Computed properties of MgScCuSn (F-43m)

MgScCuSn was derived from MgScPdSn (F-43m) by replacing Pd by Cu.

Method
r2SCAN: meta-GGA DFT (our DFT code), gave the structure
HSE06: hybrid DFT (our DFT code), relaxed for itself

Computing times, on virtual CPUs of a shared AMD EPYC server
Method | k-points | One run
r2SCAN (our DFT code) | 9×9×9 | 23 s on 1 CPU
r2SCAN+rVV10 (VASP) | 9×9×9 | not given
HSE06 (our DFT code) | 7×7×7 | 67 s on 2 CPUs
HISS (our DFT code) | 7×7×7 | 64 s on 2 CPUs
One run is the wall time to compute the 4-atom cell from scratch, at fixed geometry with those k-points, plus any analysis of its bands, orbitals and charges, which differs between methods.

The plasma energy is the unscreened one, from the bands' slopes on the Fermi surface, which was sampled on a fine grid of its own, and not on the k-mesh. It is not the plasmon's energy, which is shifted by transitions between bands. Among metals that have been measured, Drude fits to optical data mostly come within 10% of such values for simple and noble metals. They are up to about 40% lower for transition metals and their compounds, and lower still for strongly correlated ones. The resistivity is only the part that phonons cause in a perfect, ordered crystal, by the Boltzmann equation with harmonic phonons and no thermal expansion. In tests, half of 74 compounds measured 1.1 to 2 times r2SCAN's value, or 1.2 to 2.1 times PBEsol's, in part from their defects. A quarter measured more, carbides often several times as much, and a few about a third less than was computed. HSE06 tends to make a metal's bands too wide and its moments too large, so a GGA is often nearer to measurement.

Properties
Method | Formation energy (eV/atom) | Volume per atom (Å³) | Resistivity from phonons at 300 K (mean over directions), in μΩ cm | Drude plasma energy (mean over directions), in eV
r2SCAN | −0.279 | 19.15 | 33.5 | 3.83
HSE06 | −0.304 | 19.39 | n/a | n/a

It has no band gap in r2SCAN. It has none in HSE06 or HISS either.

Stability
At 0 K, r2SCAN finds no imaginary vibration in a supercell of 108 atoms.

Structure
data_MgScCuSn
_symmetry_space_group_name_H-M 'F-43m'
_symmetry_Int_Tables_number 216
_cell_length_a 6.742
_cell_length_b 6.742
_cell_length_c 6.742
_cell_angle_alpha 90
_cell_angle_beta 90
_cell_angle_gamma 90
loop_
_atom_site_label
_atom_site_fract_x
_atom_site_fract_y
_atom_site_fract_z
Mg1 0 0 0.5
Sc1 0 0 0
Cu1 0.25 0.25 0.25
Sn1 0.25 0.25 0.75